Relaxed structures: Pb4S2SeTe

In Pb4S2SeTe at 1.5 GPa, every Pb atom was replaced by Ge, Cd or Sn. Each began in the structure of Pb4S2SeTe, and the atoms and the lattice relaxed at 1.5 GPa within its symmetry.

Pb4S2SeTe (I-4m2), at 1.5 GPa, relaxed in r2SCAN:
{"group": "I-4m2", "cell": {"a": 6.142, "c": 12.195}, "sites": [["Pb", "4e", 0, 0, 0.2363], ["Pb", "4f", 0, 0.5, 0.0069], ["S", "2a", 0, 0, 0], ["S", "2c", 0, 0.5, 0.25], ["Se", "2d", 0, 0.5, 0.75], ["Te", "2b", 0, 0, 0.5]]}

Pb4S2SeTe (I-4m2), at 1.5 GPa, relaxed in r2SCAN+rVV10:
{"group": "I-4m2", "cell": {"a": 6.107, "c": 12.13}, "sites": [["Pb", "4e", 0, 0, 0.2365], ["Pb", "4f", 0, 0.5, 0.0067], ["S", "2a", 0, 0, 0], ["S", "2c", 0, 0.5, 0.25], ["Se", "2d", 0, 0.5, 0.75], ["Te", "2b", 0, 0, 0.5]]}

Ge4S2SeTe (I-4m2), at 1.5 GPa, relaxed in r2SCAN:
{"group": "I-4m2", "cell": {"a": 5.591, "c": 11.083}, "sites": [["Ge", "4e", 0, 0, 0.2363], ["Ge", "4f", 0, 0.5, 0.0078], ["S", "2a", 0, 0, 0], ["S", "2c", 0, 0.5, 0.25], ["Se", "2d", 0, 0.5, 0.75], ["Te", "2b", 0, 0, 0.5]]}

Ge4S2SeTe (I-4m2), at 1.5 GPa, relaxed in PBEsol:
{"group": "I-4m2", "cell": {"a": 5.532, "c": 10.975}, "sites": [["Ge", "4e", 0, 0, 0.236], ["Ge", "4f", 0, 0.5, 0.0078], ["S", "2a", 0, 0, 0], ["S", "2c", 0, 0.5, 0.25], ["Se", "2d", 0, 0.5, 0.75], ["Te", "2b", 0, 0, 0.5]]}

Ge4S2SeTe (I-4m2), at 1.5 GPa, relaxed in r2SCAN+rVV10:
{"group": "I-4m2", "cell": {"a": 5.564, "c": 11.037}, "sites": [["Ge", "4e", 0, 0, 0.2364], ["Ge", "4f", 0, 0.5, 0.0076], ["S", "2a", 0, 0, 0], ["S", "2c", 0, 0.5, 0.25], ["Se", "2d", 0, 0.5, 0.75], ["Te", "2b", 0, 0, 0.5]]}

Cd4S2SeTe (I-4m2), at 1.5 GPa, relaxed in r2SCAN:
{"group": "I-4m2", "cell": {"a": 5.662, "c": 11.231}, "sites": [["Cd", "4e", 0, 0, 0.2337], ["Cd", "4f", 0, 0.5, 0.0086], ["S", "2a", 0, 0, 0], ["S", "2c", 0, 0.5, 0.25], ["Se", "2d", 0, 0.5, 0.75], ["Te", "2b", 0, 0, 0.5]]}

Cd4S2SeTe (I-4m2), at 1.5 GPa, relaxed in PBEsol:
{"group": "I-4m2", "cell": {"a": 5.602, "c": 11.107}, "sites": [["Cd", "4e", 0, 0, 0.2339], ["Cd", "4f", 0, 0.5, 0.0085], ["S", "2a", 0, 0, 0], ["S", "2c", 0, 0.5, 0.25], ["Se", "2d", 0, 0.5, 0.75], ["Te", "2b", 0, 0, 0.5]]}

Cd4S2SeTe (I-4m2), at 1.5 GPa, relaxed in r2SCAN+rVV10:
{"group": "I-4m2", "cell": {"a": 5.633, "c": 11.178}, "sites": [["Cd", "4e", 0, 0, 0.2339], ["Cd", "4f", 0, 0.5, 0.0085], ["S", "2a", 0, 0, 0], ["S", "2c", 0, 0.5, 0.25], ["Se", "2d", 0, 0.5, 0.75], ["Te", "2b", 0, 0, 0.5]]}

Sn4S2SeTe (I-4m2), at 1.5 GPa, relaxed in r2SCAN:
{"group": "I-4m2", "cell": {"a": 5.987, "c": 11.87}, "sites": [["S", "2a", 0, 0, 0], ["S", "2c", 0, 0.5, 0.25], ["Se", "2d", 0, 0.5, 0.75], ["Sn", "4e", 0, 0, 0.2363], ["Sn", "4f", 0, 0.5, 0.0071], ["Te", "2b", 0, 0, 0.5]]}

Sn4S2SeTe (I-4m2), at 1.5 GPa, relaxed in PBEsol:
{"group": "I-4m2", "cell": {"a": 5.915, "c": 11.736}, "sites": [["S", "2a", 0, 0, 0], ["S", "2c", 0, 0.5, 0.25], ["Se", "2d", 0, 0.5, 0.75], ["Sn", "4e", 0, 0, 0.2362], ["Sn", "4f", 0, 0.5, 0.007], ["Te", "2b", 0, 0, 0.5]]}

Sn4S2SeTe (I-4m2), at 1.5 GPa, relaxed in r2SCAN+rVV10:
{"group": "I-4m2", "cell": {"a": 5.955, "c": 11.811}, "sites": [["S", "2a", 0, 0, 0], ["S", "2c", 0, 0.5, 0.25], ["Se", "2d", 0, 0.5, 0.75], ["Sn", "4e", 0, 0, 0.2364], ["Sn", "4f", 0, 0.5, 0.007], ["Te", "2b", 0, 0, 0.5]]}
